Relaxed structures: HfTi3Si8

In HfTi3Si8, one Si atom in 24 (next to 5 Si and 5 Ti) was replaced by Ge or As. All runs used one cell of 36 atoms, in which the atoms and the lattice relaxed.

Ge substituting for Si (next to 5 Si and 5 Ti) in HfTi3Si8 (C222), 1 in 24, relaxed in r2SCAN:
36
Lattice="0 0 8.3441 7.2771 4.3188 0 -7.2794 4.3226 0" pbc="T T T"
Ti -2.427 4.321 0.001
Ti 2.433 4.332 0.006
Ti -0.01 8.629 0.006
Si -1.235 2.156 0.745
Si -3.619 6.487 0.745
Si 1.211 6.481 0.723
Si -4.852 4.323 1.306
Si -0.002 4.32 1.306
Si 4.851 4.319 1.311
Ti 1.212 2.16 2.088
Ti -1.214 6.482 2.076
Ti 3.636 6.479 2.076
Si 0 0 2.784
Si -2.427 4.321 2.781
Si 2.425 4.32 2.784
Si -1.215 2.161 3.382
Si -3.639 6.482 3.382
Si 1.211 6.481 3.381
Hf -4.852 4.321 4.171
Hf -0.002 4.321 4.171
Hf 4.851 4.319 4.175
Si 1.212 2.16 4.921
Si -1.212 6.484 4.962
Si 3.635 6.478 4.962
Si 0.001 0 5.562
Si -2.427 4.321 5.558
Si 2.424 4.32 5.562
Ti -1.223 2.163 6.261
Ti -3.632 6.48 6.261
Ti 1.211 6.481 6.268
Si -4.821 4.288 7.026
Si 4.851 4.319 7.034
Si -0.034 4.354 7.026
Si -3.632 2.156 7.623
Ge 1.212 2.16 7.631
Si -1.223 6.486 7.623

Ge substituting for Si (next to 5 Si and 5 Ti) in HfTi3Si8 (C222), 1 in 24, relaxed in PBEsol:
36
Lattice="0 0 8.2855 7.2442 4.3092 0 -7.2457 4.3117 0" pbc="T T T"
Ti -2.416 4.311 -0.001
Ti 2.422 4.321 0.005
Ti -0.009 8.609 0.005
Si -1.228 2.151 0.726
Si -3.603 6.47 0.726
Si 1.206 6.465 0.706
Si -4.83 4.312 1.308
Si -0.002 4.31 1.308
Si 4.829 4.31 1.314
Ti 1.207 2.155 2.074
Ti -1.207 6.467 2.064
Ti 3.62 6.464 2.064
Si 0 0 2.753
Si -2.416 4.311 2.75
Si 2.414 4.31 2.753
Si -1.21 2.156 3.374
Si -3.622 6.466 3.374
Si 1.206 6.465 3.373
Hf -4.83 4.311 4.142
Hf -0.002 4.311 4.142
Hf 4.829 4.31 4.145
Si 1.207 2.155 4.877
Si -1.206 6.468 4.911
Si 3.619 6.463 4.911
Si 0.001 0.001 5.534
Si -2.416 4.311 5.527
Si 2.413 4.309 5.534
Ti -1.217 2.158 6.217
Ti -3.615 6.464 6.217
Ti 1.206 6.465 6.222
Si -4.801 4.28 6.966
Si -0.03 4.342 6.966
Si 4.829 4.31 6.974
Si -3.616 2.151 7.581
Ge 1.207 2.155 7.586
Si -1.216 6.471 7.581

As substituting for Si (next to 5 Si and 5 Ti) in HfTi3Si8 (C222), 1 in 24, relaxed in r2SCAN:
36
Lattice="0 0 8.3451 7.272 4.3132 0 -7.2793 4.3255 0" pbc="T T T"
Ti 0.004 0.018 0.001
Ti 2.417 4.3 0.001
Si 1.207 6.478 0.732
Si -1.276 2.158 0.775
Si -3.582 6.485 0.775
Si -4.84 4.31 1.314
Si -0.018 4.333 1.314
Si 4.847 4.315 1.316
Ti 1.211 2.159 2.047
Ti -1.215 6.487 2.083
Ti 3.629 6.469 2.083
Si 0.005 0.007 2.789
Si -2.429 4.321 2.786
Si 2.417 4.311 2.789
Si -1.214 2.164 3.385
Si -3.643 6.479 3.385
Si 1.207 6.478 3.379
Hf -4.851 4.319 4.179
Hf -0.007 4.324 4.179
Hf 4.847 4.315 4.171
Si 1.211 2.159 4.889
Si -3.637 2.16 4.964
Si -1.221 6.482 4.964
Si 2.427 4.33 5.534
Si -0.013 8.626 5.534
Si -2.429 4.321 5.556
Ti -1.203 2.161 6.274
Ti 3.625 2.156 6.274
Ti 1.207 6.478 6.271
Si -4.796 4.263 7.028
Si 4.847 4.315 7.029
Si -0.062 4.38 7.028
As 1.211 2.159 7.601
Si -1.229 6.504 7.632
Si 3.644 6.452 7.632
Ti -2.429 4.321 8.342

As substituting for Si (next to 5 Si and 5 Ti) in HfTi3Si8 (C222), 1 in 24, relaxed in PBEsol:
36
Lattice="0 0 8.284 7.2383 4.303 0 -7.245 4.3144 0" pbc="T T T"
Ti 0.004 0.018 0.001
Ti 2.406 4.289 0.001
Si 1.202 6.462 0.714
Si -1.265 2.154 0.753
Si -3.57 6.467 0.753
Si -4.818 4.3 1.315
Si -0.016 4.322 1.315
Si 4.824 4.305 1.318
Ti 1.205 2.153 2.033
Ti -1.209 6.47 2.07
Ti 3.613 6.454 2.07
Si 0.004 0.006 2.757
Si -2.417 4.311 2.755
Si 2.406 4.301 2.757
Si -1.209 2.158 3.376
Si -3.626 6.463 3.376
Si 1.202 6.462 3.37
Hf -4.828 4.308 4.148
Hf -0.006 4.313 4.148
Hf 4.824 4.305 4.141
Si 1.205 2.153 4.845
Si -1.215 6.466 4.913
Si 3.618 6.458 4.913
Si -2.417 4.311 5.523
Si 2.414 4.317 5.508
Si -0.011 8.607 5.508
Ti -1.197 2.156 6.229
Ti 3.608 2.15 6.229
Ti 1.202 6.462 6.224
Si -4.779 4.257 6.965
Si 4.824 4.305 6.967
Si -0.056 4.364 6.965
As 1.205 2.153 7.557
Si 3.625 6.438 7.587
Si -1.221 6.487 7.587
Ti -2.417 4.311 8.279
